Relaxed structures: Sc3Al

The amount of Y in Sc3Al was varied, by putting it in place of one Sc atom in cells of 24, 16 and 8 atoms. In each cell the atoms and the lattice relaxed.

Sc3Al (P63/mmc), relaxed in r2SCAN (VASP):
{"group": "P6_3/mmc", "cell": {"a": 6.312, "c": 5.042}, "sites": [["Al", "2d", "1/3", "2/3", 0.75], ["Sc", "6h", 0.1719, 0.3439, 0.25]]}

Sc3Al (P63/mmc), relaxed in PBEsol (Quantum ESPRESSO):
{"group": "P6_3/mmc", "cell": {"a": 6.229, "c": 4.972}, "sites": [["Al", "2d", "1/3", "2/3", 0.75], ["Sc", "6h", 0.1719, 0.3439, 0.25]]}

Y substituting for Sc in Sc3Al (P63/mmc), 5.56% Y, relaxed in r2SCAN (VASP):
24
Lattice="6.3507 -0.0066 5.0576 -3.181 5.4965 5.0576 -3.1708 -5.4921 5.0591" pbc="T T T"
Sc 0 -1.886 3.796
Sc -1.643 0.938 3.751
Sc 1.594 0.956 3.826
Sc -3.125 -3.589 6.342
Al -0.016 -3.641 6.286
Sc 1.651 -0.954 6.323
Sc 4.731 -0.984 6.342
Sc -1.652 -0.899 6.318
Al -3.166 1.827 6.323
Sc -0.048 1.879 6.328
Sc -1.517 4.596 6.335
Al 3.144 1.833 6.36
Sc -0.032 -1.861 8.82
Al 3.197 -1.807 8.848
Sc -4.68 0.936 8.827
Sc 1.633 0.941 8.85
Y 1.527 -4.544 8.852
Al -3.177 -1.828 8.852
Sc -1.634 0.952 8.894
Al -0.019 3.63 8.855
Sc 3.199 3.577 8.876
Sc -1.626 -0.993 11.362
Sc 1.611 -0.992 11.368
Sc 0.035 1.89 11.36

Y substituting for Sc in Sc3Al (P63/mmc), 5.56% Y, relaxed in PBEsol (Quantum ESPRESSO):
24
Lattice="6.2666 -0.0057 4.9873 -3.1383 5.4242 4.9873 -3.1293 -5.4202 4.9885" pbc="T T T"
Sc 0.004 -1.861 3.74
Sc -1.617 0.931 3.707
Sc 1.578 0.943 3.764
Al -0.017 -3.594 6.199
Sc -1.626 -0.897 6.228
Sc 1.626 -0.939 6.235
Al -3.125 1.803 6.235
Sc -0.037 1.855 6.241
Sc -1.5 4.525 6.243
Sc -3.09 -3.544 6.252
Sc 4.664 -0.966 6.256
Al 3.103 1.811 6.271
Y 1.506 -4.484 8.729
Al -3.136 -1.804 8.729
Sc -0.028 -1.84 8.705
Al 3.156 -1.782 8.726
Sc -4.622 0.928 8.707
Sc 1.613 0.926 8.729
Sc 3.151 3.532 8.749
Al -0.018 3.581 8.731
Sc -1.616 0.934 8.762
Sc -1.606 -0.973 11.206
Sc 1.597 -0.971 11.214
Sc 0.03 1.867 11.201

Y substituting for Sc in Sc3Al (P63/mmc), 8.33% Y, relaxed in r2SCAN (VASP):
16
Lattice="6.3711 -0.0084 0 -3.1928 5.5133 0 0 0 10.1269" pbc="T T T"
Al 3.165 1.843 1.217
Sc 0.016 1.898 1.21
Sc 1.542 4.542 1.21
Sc -1.541 4.559 1.302
Y 4.718 0.946 3.798
Sc 1.634 0.955 3.798
Sc 3.168 3.612 3.798
Al 0.009 3.665 3.798
Sc -1.541 4.559 6.293
Al 3.165 1.843 6.378
Sc 0.016 1.898 6.386
Sc 1.542 4.542 6.386
Sc 1.64 0.938 8.861
Sc 4.717 0.946 8.861
Sc 3.186 3.616 8.861
Al -0.012 3.677 8.861

Y substituting for Sc in Sc3Al (P63/mmc), 8.33% Y, relaxed in PBEsol (Quantum ESPRESSO):
16
Lattice="6.2882 -0.0059 0 -3.1492 5.4428 0 0 0 9.9759" pbc="T T T"
Al 3.123 1.821 1.205
Sc 0.016 1.875 1.198
Sc 1.523 4.486 1.198
Sc -1.519 4.501 1.272
Sc 1.615 0.942 3.741
Y 4.658 0.935 3.741
Al 0.009 3.619 3.741
Sc 3.131 3.568 3.741
Sc -1.519 4.501 6.21
Al 3.123 1.821 6.277
Sc 0.016 1.875 6.284
Sc 1.523 4.486 6.284
Sc 1.621 0.928 8.729
Sc 4.656 0.936 8.729
Al -0.01 3.63 8.729
Sc 3.146 3.569 8.729

Y substituting for Sc in Sc3Al (P63/mmc), 16.7% Y, relaxed in r2SCAN (VASP):
8
Lattice="0 0 5.0908 6.4245 -0.0185 0 3.1962 5.536 0" pbc="T T T"
Al 3.163 1.865 1.273
Sc 6.459 1.896 1.273
Sc 7.98 4.53 1.273
Sc 4.87 4.569 1.273
Y 4.748 0.949 3.818
Sc 1.645 0.951 3.818
Sc 3.195 3.636 3.818
Al 6.422 3.673 3.818

Y substituting for Sc in Sc3Al (P63/mmc), 16.7% Y, relaxed in PBEsol (Quantum ESPRESSO):
8
Lattice="0 0 5.0048 6.3433 -0.0134 0 3.16 5.4733 0" pbc="T T T"
Al 3.122 1.846 1.251
Sc 6.377 1.881 1.251
Sc 4.813 4.519 1.251
Sc 7.88 4.483 1.251
Sc 1.628 0.942 3.754
Y 4.69 0.941 3.754
Sc 3.159 3.592 3.754
Al 6.344 3.635 3.754
